Relaxed structures from a DFT study of interstitial Si in Dy2O3 (Ia-3)

They can include metastable forms and reference structures, such as a clean host or a free molecule. Learned potentials proposed many of the starting structures, and made any amorphous part.

A periodic cell (Dy32O48Si, charge +3, net moment 1 μB), relaxed in HSE06:
81
Lattice="0 0 -10.5989 0 10.5989 0 10.5989 0 0" pbc="T T T"
Dy 5.262 5.307 -10.597
O 3.914 1.393 -9.593
O 6.795 3.957 -9.582
O 1.447 6.743 -9.528
O 9.106 9.185 -9.545
O 0.985 3.832 -9.255
O 6.809 1.101 -9.156
O 9.172 6.208 -9.218
O 6.297 6.809 -9.219
O 4.299 9.115 -9.239
O 3.895 4.246 -9.101
O 1.387 9.771 -9.003
O 10.146 1.059 -8.933
Dy 5.342 2.723 -8.32
Dy 10.436 7.706 -8.255
Dy 3.32 0.028 -7.96
Si 0.469 0.071 -8.018
Dy 2.308 5.326 -7.963
Dy 7.565 5.378 -7.918
Dy 8.163 10.548 -7.936
Dy 10.537 2.914 -7.576
Dy 5.286 7.906 -7.579
O 10.242 9.665 -7.064
O 1.376 0.993 -7.029
O 9.169 4.344 -6.767
O 3.876 6.359 -6.799
O 4.306 1.527 -6.671
O 6.315 3.835 -6.681
O 1.041 6.786 -6.66
O 6.711 9.528 -6.746
O 9.082 1.421 -6.397
O 1.461 3.903 -6.363
O 6.665 6.658 -6.273
O 3.853 9.243 -6.324
Dy 2.705 2.356 -5.299
Dy 7.897 3.025 -5.3
Dy 5.222 5.286 -5.295
Dy 10.558 5.354 -5.269
Dy 2.623 7.651 -5.302
Dy 5.323 0.006 -5.247
Dy 7.834 8.142 -5.234
Dy 10.503 0.136 -5.075
O 1.445 9.3 -4.262
O 6.802 1.382 -4.248
O 3.742 3.919 -4.245
O 9.069 6.663 -4.204
O 1.088 1.568 -3.965
O 9.528 3.793 -3.937
O 4.21 6.808 -3.926
O 6.311 9.095 -3.91
O 9.181 9.541 -3.858
O 3.932 1.064 -3.816
O 6.624 4.269 -3.801
O 1.354 6.371 -3.8
Dy 5.272 2.685 -2.99
Dy 10.591 7.922 -3.012
Dy 2.364 0.004 -2.663
Dy 7.565 10.591 -2.68
Dy 2.966 5.311 -2.647
Dy 8.248 5.291 -2.643
Dy 0.01 2.697 -2.323
Dy 5.281 7.924 -2.317
O 9.185 1.067 -1.499
O 1.381 4.228 -1.515
O 6.631 6.331 -1.497
O 3.946 9.561 -1.49
O 6.339 1.536 -1.395
O 4.225 3.801 -1.364
O 9.529 6.829 -1.397
O 1.099 9.028 -1.382
O 1.451 1.312 -1.066
O 9.116 3.925 -1.061
O 6.817 9.233 -1.068
O 3.76 6.685 -1.027
Dy 10.5 10.453 -0.284
Dy 7.845 2.39 -0.12
Dy 0.016 5.334 -0.084
Dy 5.339 10.591 -0.059
Dy 2.629 2.958 -0.002
Dy 7.906 7.575 -0.016
Dy 2.696 8.268 -0.004

A periodic cell (Dy32O48Si, charge +3, net moment 1 μB), relaxed in DD-RSH-CAM:
81
Lattice="0 0 -10.5989 0 10.5989 0 10.5989 0 0" pbc="T T T"
O 3.919 1.393 -9.591
O 6.792 3.956 -9.581
O 1.447 6.745 -9.527
O 9.111 9.186 -9.547
O 0.989 3.835 -9.253
O 6.812 1.101 -9.158
O 9.177 6.215 -9.218
O 6.303 6.805 -9.219
O 4.294 9.115 -9.239
O 3.897 4.246 -9.104
O 1.38 9.777 -8.995
O 10.156 1.049 -8.922
Dy 5.342 2.723 -8.318
Dy 10.441 7.712 -8.254
Dy 3.321 0.027 -7.961
Si 0.473 0.072 -8.019
Dy 2.312 5.325 -7.962
Dy 7.571 5.376 -7.918
Dy 8.168 10.547 -7.935
Dy 10.542 2.91 -7.575
Dy 5.289 7.904 -7.582
O 10.251 9.678 -7.078
O 1.372 0.986 -7.04
O 9.171 4.336 -6.765
O 3.878 6.36 -6.798
O 4.303 1.524 -6.672
O 6.32 3.835 -6.682
O 1.044 6.78 -6.663
O 6.712 9.527 -6.743
O 9.088 1.421 -6.399
O 1.461 3.902 -6.362
O 6.662 6.655 -6.277
O 3.858 9.241 -6.328
Dy 2.705 2.358 -5.297
Dy 7.9 3.023 -5.298
Dy 5.223 5.284 -5.296
Dy 10.556 5.355 -5.27
Dy 2.624 7.649 -5.303
Dy 5.323 0.006 -5.246
Dy 7.824 8.135 -5.225
Dy 10.506 0.126 -5.082
O 1.443 9.294 -4.259
O 6.798 1.382 -4.247
O 3.744 3.918 -4.244
O 9.068 6.662 -4.199
O 1.087 1.56 -3.968
O 9.529 3.797 -3.936
O 4.21 6.803 -3.925
O 6.308 9.1 -3.905
O 9.179 9.539 -3.862
O 3.93 1.065 -3.819
O 6.626 4.265 -3.804
O 1.354 6.37 -3.804
Dy 5.271 2.685 -2.991
Dy 10.59 7.92 -3.013
Dy 2.364 0.002 -2.664
Dy 7.566 10.593 -2.68
Dy 2.965 5.312 -2.647
Dy 8.248 5.288 -2.642
Dy 0.009 2.695 -2.324
Dy 5.279 7.924 -2.316
O 9.184 1.068 -1.493
O 1.38 4.227 -1.512
O 6.634 6.333 -1.496
O 3.945 9.56 -1.488
O 6.335 1.529 -1.4
O 4.226 3.804 -1.366
O 9.53 6.823 -1.397
O 1.098 9.034 -1.382
O 1.452 1.317 -1.071
O 9.118 3.923 -1.061
O 6.815 9.232 -1.069
O 3.763 6.686 -1.029
Dy 10.505 10.459 -0.279
Dy 7.834 2.394 -0.13
Dy 0.015 5.332 -0.082
Dy 5.339 10.589 -0.059
Dy 2.632 2.959 -0.001
Dy 5.263 5.309 0.001
Dy 7.909 7.576 -0.018
Dy 2.697 8.265 -0.009

A periodic cell (Dy32O48Si, charge +1, atomic moments summing to 0.6 μB), relaxed in r2SCAN:
81
Lattice="0 0 -10.5989 0 10.5989 0 10.5989 0 0" pbc="T T T"
Dy 2.623 2.972 -10.558
Dy 5.258 5.339 -10.585
Dy 7.942 7.625 -10.595
Dy 2.675 8.295 -10.565
O 3.899 1.396 -9.596
O 6.749 3.98 -9.56
O 1.473 6.722 -9.525
O 9.144 9.245 -9.542
O 9.327 1.727 -9.333
O 1.016 3.898 -9.255
O 6.354 6.805 -9.214
O 4.358 9.067 -9.241
O 6.645 1.048 -9.099
O 3.903 4.267 -9.097
O 9.208 6.327 -9.097
O 1.528 9.482 -8.75
Dy 5.331 2.701 -8.305
Dy 10.532 7.854 -8.217
Dy 8.328 0.055 -7.95
Si 0.778 0.225 -8.038
Dy 2.304 5.301 -7.94
Dy 7.569 5.319 -7.947
Dy 3.45 10.582 -7.928
Dy 10.418 2.845 -7.752
Dy 5.356 7.911 -7.558
O 9.191 4.351 -6.771
O 3.921 6.337 -6.777
O 6.715 9.573 -6.784
O 6.347 3.827 -6.666
O 1.613 0.521 -6.611
O 4.343 1.531 -6.635
O 1.046 6.753 -6.639
O 9.537 9.041 -6.577
O 1.444 3.805 -6.405
O 9.165 1.439 -6.327
O 6.794 6.665 -6.31
O 3.947 9.184 -6.272
Dy 2.669 2.285 -5.282
Dy 7.937 3.022 -5.279
Dy 0.023 5.287 -5.251
Dy 5.277 5.295 -5.286
Dy 2.652 7.638 -5.286
Dy 7.948 8.258 -5.255
Dy 5.37 10.597 -5.236
Dy 10.513 10.584 -5.146
O 3.763 3.913 -4.265
O 6.828 1.39 -4.239
O 9.141 6.672 -4.234
O 1.484 9.224 -4.168
O 1.041 1.518 -3.933
O 9.532 3.825 -3.924
O 4.248 6.798 -3.915
O 6.355 9.107 -3.896
O 3.932 1.045 -3.79
O 6.647 4.266 -3.788
O 1.387 6.348 -3.782
O 9.22 9.523 -3.722
Dy 5.277 2.665 -2.984
Dy 0.017 7.938 -2.936
Dy 8.26 5.34 -2.652
Dy 2.318 0.016 -2.615
Dy 7.595 0.002 -2.639
Dy 2.993 5.3 -2.639
Dy 0.006 2.719 -2.326
Dy 5.29 7.952 -2.304
O 9.205 1.11 -1.551
O 1.379 4.278 -1.492
O 6.643 6.361 -1.479
O 3.919 9.548 -1.482
O 6.309 1.483 -1.416
O 4.245 3.813 -1.355
O 9.527 6.826 -1.359
O 1.026 9.148 -1.256
O 1.459 1.4 -1.061
O 9.095 3.987 -1.079
O 3.76 6.703 -1.028
O 6.815 9.231 -1.047
Dy 10.471 0.134 -0.095
Dy 7.848 2.429 -0.079
Dy 5.35 0.014 -0.042
Dy 0.004 5.346 -0.036
